La2Ti3AuSi4 (P-4m2)

This crystal was built from La2Mn3AuSi4 (P-4m2; itself made from La2CuMn3Ge4 by substitution) by replacing Mn by Ti.

Method
Structure relaxed by LDA in a DFT program. Relaxed separately: the machine-learned potential SevenNet-0 and r2SCAN.

Computing times, on virtual CPUs of a shared Intel Xeon (Granite Rapids) server
Method | k-points | One run
LDA | 8×8×3 | 74 s on 2 CPUs
r2SCAN | 8×8×3 | 78 s on 1 CPU
SevenNet-0 | n/a | under 1 s on 1 CPU
One run is the wall time to compute the 10-atom cell from scratch, at fixed geometry with those k-points, plus any analysis of its bands, orbitals and charges, which differs between methods.

The density of states is a broadened average over interpolated bands, and can be 20% or more from the value at the Fermi level itself.

Structure
The crystal is tetragonal (P-4m2). Its primitive cell in extended XYZ format, in Å:
10
Lattice="-4.108 -0.0008 0 0.0008 -4.108 0 0 0 11.0641" pbc="T T T"
Si -2.054 0 9.564
Si 0 -2.054 3.962
Si 0 -2.054 1.5
Si -2.054 0 7.102
Ti 0 0 5.532
Ti 0 0 0
Ti -2.054 -2.054 5.532
La 0 -2.054 8.354
La -2.054 0 2.71
Au -2.054 -2.054 0

Stability
At 0 K, SevenNet-0 finds no imaginary vibration in a supercell of 40 atoms.

Properties
Property | LDA | SevenNet-0 | r2SCAN
Formation energy (eV/atom) | −0.730 | −0.740 | −0.732
Volume per atom (Å³) | 18.67 | 19.79 | 19.72
Bulk modulus (GPa) | n/a | 108 | n/a
Density of states at E_F (states/eV per atom) | 0.87 | n/a | 0.81

It has no band gap in LDA, and the states at the Fermi level are mainly Ti d.